Crystal record: CdHgZn2S4 (P1)

CdHgZn2S4 was modelled from CdHgZn2S4 (Cm; itself made from HgZnTe2 by substitution) by rearranging the Zn and Hg atoms into a pattern of space group P1.

The geometry is from PBEsol (VASP, 450 eV cutoff). Single-point runs followed with the hybrid HSE06@PBE (GPAW). Values from the machine-learned potential PET-OMat-S follow a separate relaxation.

Computing times, on virtual CPUs of a shared server
Method | k-points | One run
PBEsol (VASP) | 4×4×4 | not given
GLLB-SC (GPAW) | 4×4×4 | 1.9 min on 8 CPUs
HSE06@PBE (GPAW) | 2×2×2 | 3.8 min on 4 CPUs
PET-OMat-S | n/a | under 1 s on 1 CPU
One run is the wall time to compute the 16-atom cell from scratch, at fixed geometry with those k-points, plus any analysis of its bands, orbitals and charges, which differs between methods.

Spin-orbit coupling is left out of the properties listed below, though the crystal holds Hg. The formation energy's elemental references include the S8 molecule.

The crystal is triclinic (P1). Its primitive cell in POSCAR format:
CdHgZn2S4
1.0
1.9867 -1.1487 -6.4873
-3.9608 6.856 0.0056
3.9604 6.8558 -0.0021
S Zn Hg Cd
8 4 2 2
Direct
0.3945 0.1415 0.9444
0.3956 0.632 0.4344
0.8642 0.6411 0.677
0.8552 0.1068 0.2115
0.3859 0.6101 0.9441
0.3604 0.1287 0.4193
0.848 0.6152 0.1945
0.8911 0.1206 0.6778
0.5055 0.5055 0.7465
0.4984 0.9983 0.255
0.4911 0.4939 0.2536
0.9996 0.0002 0.4963
0.4997 0.0036 0.7424
0.9973 0.4963 0.9991
0.0053 0.0007 0.0059
0.0083 0.5056 0.4981

At 0 K, PET-OMat-S finds no imaginary vibration in a supercell of 32 atoms. In PBEsol another ordering, of space group P1, lies 6 meV/atom lower.

Property | PBEsol | HSE06@PBE | PET-OMat-S
Band gap (eV) | 0.91 | 2.03 | n/a
Formation energy (eV/atom) | −0.587 | n/a | −0.582
Volume per atom (Å³) | 22.01 | n/a | 23.19
Bulk modulus (GPa) | n/a | n/a | 59

In PBEsol the gap is direct in this ordered cell; the valence edge is mainly S p; the conduction edge is mainly S s, Zn s and Hg s.